ZrNi3Si2 (C2/m)

The starting structure is a calculated one from the Alexandria database (agm005871772).

Structure relaxed by r2SCAN in our DFT code. Also run on that structure: the hybrid HISS (our DFT code). Relaxed separately: the hybrid HSE06 (our DFT code) and the machine-learned potential PET-OMat-S.

Computing times, on virtual CPUs of a shared AMD EPYC server
Method | k-points | One run
r2SCAN (our DFT code) | 8×8×4 | 2.1 min on 2 CPUs
r2SCAN (VASP) | 8×8×4 | not given
r2SCAN-L (VASP) | 8×8×4 | not given
r2SCAN (our DFT code, second run) | 8×8×4 | 90 s on 2 CPUs
HISS (our DFT code) | 8×8×4 | 93 s on 16 CPUs
HSE06 (our DFT code) | 8×8×4 | 71 s on 16 CPUs
PET-OMat-S | n/a | under 1 s on 1 CPU
One run is the wall time to compute the 18-atom cell from scratch, at fixed geometry with those k-points, plus any analysis of its bands, orbitals and charges, which differs between methods.

The properties listed below are for a state with no moment on Ni. HSE06 tends to make a metal's bands too wide and its moments too large, so a GGA is often nearer to measurement. HISS tends to make a metal's bands too wide and its moments too large, so a GGA is often nearer to measurement. HISS is a doubly range-separated hybrid on PBE, with exact exchange only at middle range. The density of states is a broadened average over interpolated bands, and can be 20% or more from the value at the Fermi level itself.

The crystal is monoclinic (C2/m). Its primitive cell in extended XYZ format, in Å:
18
Lattice="0 -3.6758 0 -7.4543 1.8379 0.0086 2.8271 0 -8.5327" pbc="T T T"
Si -2.022 -1.838 -7.396
Si -2.606 0 -1.128
Si -0.781 -1.838 -3.858
Si -3.846 0 -4.666
Si 1.677 -1.838 -6.67
Si -6.304 0 -1.854
Ni 1.414 -1.838 -4.266
Ni -4.957 -1.838 -5.612
Ni 0.33 0 -2.912
Ni -2.518 -1.838 -5.181
Ni -2.109 0 -3.343
Ni 0.051 -1.838 -8.265
Ni -4.678 0 -0.259
Ni -1.248 -1.838 -1.685
Ni -3.379 0 -6.839
Zr 0 0 0
Zr -4.306 -1.838 -2.597
Zr -0.321 0 -5.927

Property | r2SCAN | HSE06 | PET-OMat-S | HISS
Formation energy (eV/atom) | −0.770 | −0.788 | −0.755 | n/a
Volume per atom (Å³) | 12.98 | 12.91 | 13.21 | n/a
Bulk modulus (GPa) | n/a | n/a | 172 | n/a
Density of states within 0.4 eV of E_F (states/eV per atom) | 0.54 | 0.38 | n/a | 0.36

It has no band gap in r2SCAN. It has none in HISS or HSE06 either.

At 0 K, PET-OMat-S finds no imaginary vibration in a supercell of 36 atoms.